Relaxed structures: VPd3

A uniaxial stress strained VPd3 along [001]. Positive strain is tensile. The atoms and the rest of the lattice relaxed, so that the only stress is the imposed one.

VPd3 (Pm-3m), spin-polarized, relaxed in r2SCAN (VASP):
{"group": "Pm-3m", "cell": {"a": 3.877}, "sites": [["Pd", "3c", 0, 0.5, 0.5], ["V", "1a", 0, 0, 0]]}

VPd3 (Pm-3m), spin-polarized, relaxed in BEEF-vdW (VASP):
{"group": "Pm-3m", "cell": {"a": 3.926}, "sites": [["Pd", "3c", 0, 0.5, 0.5], ["V", "1a", 0, 0, 0]]}

VPd3 (Pm-3m), spin-polarized, relaxed in TPSS (VASP):
{"group": "Pm-3m", "cell": {"a": 3.869}, "sites": [["Pd", "3c", 0, 0.5, 0.5], ["V", "1a", 0, 0, 0]]}

VPd3 (Pm-3m), +1.5% uniaxial strain along [001], spin-polarized, relaxed in r2SCAN (VASP):
{"group": "P4/mmm", "cell": {"a": 3.855, "c": 3.935}, "sites": [["Pd", "1c", 0.5, 0.5, 0], ["Pd", "2e", 0, 0.5, 0.5], ["V", "1a", 0, 0, 0]]}

VPd3 (Pm-3m), +1.5% uniaxial strain along [001], spin-polarized, relaxed in PBEsol (VASP):
{"group": "P4/mmm", "cell": {"a": 3.817, "c": 3.895}, "sites": [["Pd", "1c", 0.5, 0.5, 0], ["Pd", "2e", 0, 0.5, 0.5], ["V", "1a", 0, 0, 0]]}

VPd3 (Pm-3m), +1.5% uniaxial strain along [001], spin-polarized, relaxed in BEEF-vdW (VASP):
{"group": "P4/mmm", "cell": {"a": 3.906, "c": 3.985}, "sites": [["Pd", "1c", 0.5, 0.5, 0], ["Pd", "2e", 0, 0.5, 0.5], ["V", "1a", 0, 0, 0]]}

VPd3 (Pm-3m), +1.5% uniaxial strain along [001], spin-polarized, relaxed in TPSS (VASP):
{"group": "P4/mmm", "cell": {"a": 3.847, "c": 3.927}, "sites": [["Pd", "1c", 0.5, 0.5, 0], ["Pd", "2e", 0, 0.5, 0.5], ["V", "1a", 0, 0, 0]]}

VPd3 (Pm-3m), +3% uniaxial strain along [001], spin-polarized, relaxed in r2SCAN (VASP):
{"group": "P4/mmm", "cell": {"a": 3.847, "c": 3.993}, "sites": [["Pd", "1c", 0.5, 0.5, 0], ["Pd", "2e", 0, 0.5, 0.5], ["V", "1a", 0, 0, 0]]}

VPd3 (Pm-3m), +3% uniaxial strain along [001], spin-polarized, relaxed in PBEsol (VASP):
{"group": "P4/mmm", "cell": {"a": 3.798, "c": 3.952}, "sites": [["Pd", "1c", 0.5, 0.5, 0], ["Pd", "2e", 0, 0.5, 0.5], ["V", "1a", 0, 0, 0]]}

VPd3 (Pm-3m), +3% uniaxial strain along [001], spin-polarized, relaxed in BEEF-vdW (VASP):
{"group": "P4/mmm", "cell": {"a": 3.888, "c": 4.044}, "sites": [["Pd", "1c", 0.5, 0.5, 0], ["Pd", "2e", 0, 0.5, 0.5], ["V", "1a", 0, 0, 0]]}

VPd3 (Pm-3m), +3% uniaxial strain along [001], spin-polarized, relaxed in TPSS (VASP):
{"group": "P4/mmm", "cell": {"a": 3.828, "c": 3.985}, "sites": [["Pd", "1c", 0.5, 0.5, 0], ["Pd", "2e", 0, 0.5, 0.5], ["V", "1a", 0, 0, 0]]}

VPd3 (Pm-3m), +4.5% uniaxial strain along [001], spin-polarized, relaxed in r2SCAN (VASP):
{"group": "P4/mmm", "cell": {"a": 3.83, "c": 4.051}, "sites": [["Pd", "1c", 0.5, 0.5, 0], ["Pd", "2e", 0, 0.5, 0.5], ["V", "1a", 0, 0, 0]]}

VPd3 (Pm-3m), +4.5% uniaxial strain along [001], spin-polarized, relaxed in PBEsol (VASP):
{"group": "P4/mmm", "cell": {"a": 3.78, "c": 4.01}, "sites": [["Pd", "1c", 0.5, 0.5, 0], ["Pd", "2e", 0, 0.5, 0.5], ["V", "1a", 0, 0, 0]]}

VPd3 (Pm-3m), +4.5% uniaxial strain along [001], spin-polarized, relaxed in BEEF-vdW (VASP):
{"group": "P4/mmm", "cell": {"a": 3.871, "c": 4.103}, "sites": [["Pd", "1c", 0.5, 0.5, 0], ["Pd", "2e", 0, 0.5, 0.5], ["V", "1a", 0, 0, 0]]}

VPd3 (Pm-3m), +4.5% uniaxial strain along [001], spin-polarized, relaxed in TPSS (VASP):
{"group": "P4/mmm", "cell": {"a": 3.81, "c": 4.043}, "sites": [["Pd", "1c", 0.5, 0.5, 0], ["Pd", "2e", 0, 0.5, 0.5], ["V", "1a", 0, 0, 0]]}

VPd3 (Pm-3m), +4.5% uniaxial strain along [001], other dimensions held, spin-polarized, relaxed in r2SCAN (VASP):
{"group": "P4/mmm", "cell": {"a": 3.877, "c": 4.051}, "sites": [["Pd", "1c", 0.5, 0.5, 0], ["Pd", "2e", 0, 0.5, 0.5], ["V", "1a", 0, 0, 0]]}

VPd3 (Pm-3m), +4.5% uniaxial strain along [001], other dimensions held, spin-polarized, relaxed in PBEsol (VASP):
{"group": "P4/mmm", "cell": {"a": 3.837, "c": 4.01}, "sites": [["Pd", "1c", 0.5, 0.5, 0], ["Pd", "2e", 0, 0.5, 0.5], ["V", "1a", 0, 0, 0]]}

VPd3 (Pm-3m), +4.5% uniaxial strain along [001], other dimensions held, spin-polarized, relaxed in BEEF-vdW (VASP):
{"group": "P4/mmm", "cell": {"a": 3.926, "c": 4.103}, "sites": [["Pd", "1c", 0.5, 0.5, 0], ["Pd", "2e", 0, 0.5, 0.5], ["V", "1a", 0, 0, 0]]}

VPd3 (Pm-3m), +4.5% uniaxial strain along [001], other dimensions held, spin-polarized, relaxed in TPSS (VASP):
{"group": "P4/mmm", "cell": {"a": 3.869, "c": 4.043}, "sites": [["Pd", "1c", 0.5, 0.5, 0], ["Pd", "2e", 0, 0.5, 0.5], ["V", "1a", 0, 0, 0]]}
